Relaxed structures: Ga4AlPAs4

Biaxial strain was applied to Ga4AlPAs4 in the (001) plane. Positive strain is tensile. Indices refer to the conventional cell of the ordered crystal (Cm). The atoms and the rest of the lattice relaxed, so that the only stress is the imposed one.

Ga4AlPAs4 (Cm), +0.75% biaxial strain in the (001) plane, relaxed in PBEsol:
{"group": "Cm", "cell": {"a": 13.27, "b": 4.003, "c": 9.725, "beta": 120.02}, "sites": [["Al", "2a", 0.0013, 0, 0.9996], ["As", "2a", 0.1019, 0.5, 0.1522], ["As", "2a", 0.1988, 0, 0.5485], ["As", "2a", 0.3016, 0.5, 0.9541], ["As", "2a", 0.4986, 0.5, 0.7452], ["Ga", "2a", 0.0944, 0.5, 0.3997], ["Ga", "2a", 0.2007, 0, 0.8016], ["Ga", "2a", 0.3046, 0.5, 0.2085], ["Ga", "2a", 0.3986, 0, 0.5917], ["P", "2a", 0.3996, 0, 0.3491]]}

Ga4AlPAs4 (Cm), +1.5% biaxial strain in the (001) plane, relaxed in PBEsol:
{"group": "Cm", "cell": {"a": 13.369, "b": 4.033, "c": 9.722, "beta": 120.53}, "sites": [["Al", "2a", 0.4989, 0.5, 0.0002], ["As", "2a", 0.0012, 0, 0.2548], ["As", "2a", 0.1982, 0, 0.0461], ["As", "2a", 0.3011, 0.5, 0.4517], ["As", "2a", 0.3981, 0, 0.8481], ["Ga", "2a", 0.1015, 0.5, 0.408], ["Ga", "2a", 0.1955, 0, 0.7914], ["Ga", "2a", 0.2994, 0.5, 0.1983], ["Ga", "2a", 0.4058, 0, 0.6002], ["P", "2a", 0.1003, 0.5, 0.651]]}

Ga4AlPAs4 (Cm), +2.25% biaxial strain in the (001) plane, relaxed in PBEsol:
{"group": "Cm", "cell": {"a": 13.468, "b": 4.063, "c": 9.72, "beta": 121.04}, "sites": [["Al", "2a", 0.001, 0, 0], ["As", "2a", 0.102, 0.5, 0.1517], ["As", "2a", 0.1989, 0, 0.548], ["As", "2a", 0.3019, 0.5, 0.9538], ["As", "2a", 0.4991, 0.5, 0.7452], ["Ga", "2a", 0.0941, 0.5, 0.3998], ["Ga", "2a", 0.2005, 0, 0.8018], ["Ga", "2a", 0.3044, 0.5, 0.2087], ["Ga", "2a", 0.3985, 0, 0.5922], ["P", "2a", 0.3997, 0, 0.3488]]}

Ga4AlPAs4 (Cm), +2.25% biaxial strain in the (001) plane, other dimensions held, relaxed in PBEsol:
{"group": "Cm", "cell": {"a": 13.468, "b": 4.063, "c": 9.784, "beta": 120.06}, "sites": [["Al", "2a", 0.0012, 0, 0.0001], ["As", "2a", 0.1019, 0.5, 0.1517], ["As", "2a", 0.1987, 0, 0.5481], ["As", "2a", 0.3017, 0.5, 0.9536], ["As", "2a", 0.4988, 0.5, 0.7452], ["Ga", "2a", 0.0943, 0.5, 0.3999], ["Ga", "2a", 0.2005, 0, 0.8017], ["Ga", "2a", 0.3045, 0.5, 0.2086], ["Ga", "2a", 0.3987, 0, 0.5922], ["P", "2a", 0.3997, 0, 0.349]]}
